Computed properties of LuAl3O6 (R3)

This crystal was derived from GaAl3O6 (R3; itself made from Al2O3 by substitution) by replacing Ga by Lu.

How was it computed?
The geometry is from PBEsol (VASP, 520 eV cutoff) under symmetry constraints. Single-point runs followed with the hybrid HSE06@PBE (GPAW). Values from the machine-learned potential MACE-MPA-0+D3(BJ) follow a separate relaxation.

Computing times, on virtual CPUs of a shared server
Method | k-points | One run
PBEsol (VASP) | 6×6×6 | not given
r2SCAN (VASP) | 6×6×6 | not given
HSE06@PBE (GPAW) | 3×3×3 | 1.8 min on 2 CPUs
MACE-MPA-0+D3(BJ) | n/a | under 1 s on 1 CPU
One run is the wall time to compute the 10-atom cell from scratch, at fixed geometry with those k-points, plus any analysis of its bands, orbitals and charges, which differs between methods.

PBEsol (VASP): With the Lu_3 pseudopotential, Lu's bonds to O and F come out up to about 1% shorter than in all-electron runs with the same functional, and volumes up to 4% smaller.

What does the calculation predict?
Band gap (eV): PBEsol gives 5.16, HSE06@PBE gives 7.22
Formation energy (eV/atom): PBEsol gives −3.252, MACE-MPA-0+D3(BJ) gives −3.357
Volume per atom (Å³): PBEsol gives 9.48, MACE-MPA-0+D3(BJ) gives 9.55
Bulk modulus (GPa): MACE-MPA-0+D3(BJ) gives 199
Harmonic-mean electron mass (m_e): PBEsol gives 0.389

In PBEsol the valence edge is mainly O p; the conduction edge is mainly O s and Al s.

What is known of its stability?
At 0 K, MACE-MPA-0+D3(BJ) finds no imaginary vibration in a supercell of 80 atoms.

Where are the atoms?
The crystal is trigonal (R3). Its primitive cell in fractional coordinates:
a, b, c = 5.262, 5.262, 5.262 Å; α, β, γ = 56.56°, 56.56°, 56.56°
O 0.1914 0.9983 0.5617
O 0.4478 0.7421 0.0788
O 0.5617 0.1914 0.9983
O 0.9983 0.5617 0.1914
O 0.0788 0.4478 0.7421
O 0.7421 0.0788 0.4478
Al 0.3547 0.3547 0.3547
Al 0.1497 0.1497 0.1497
Al 0.8477 0.8477 0.8477
Lu 0.6279 0.6279 0.6279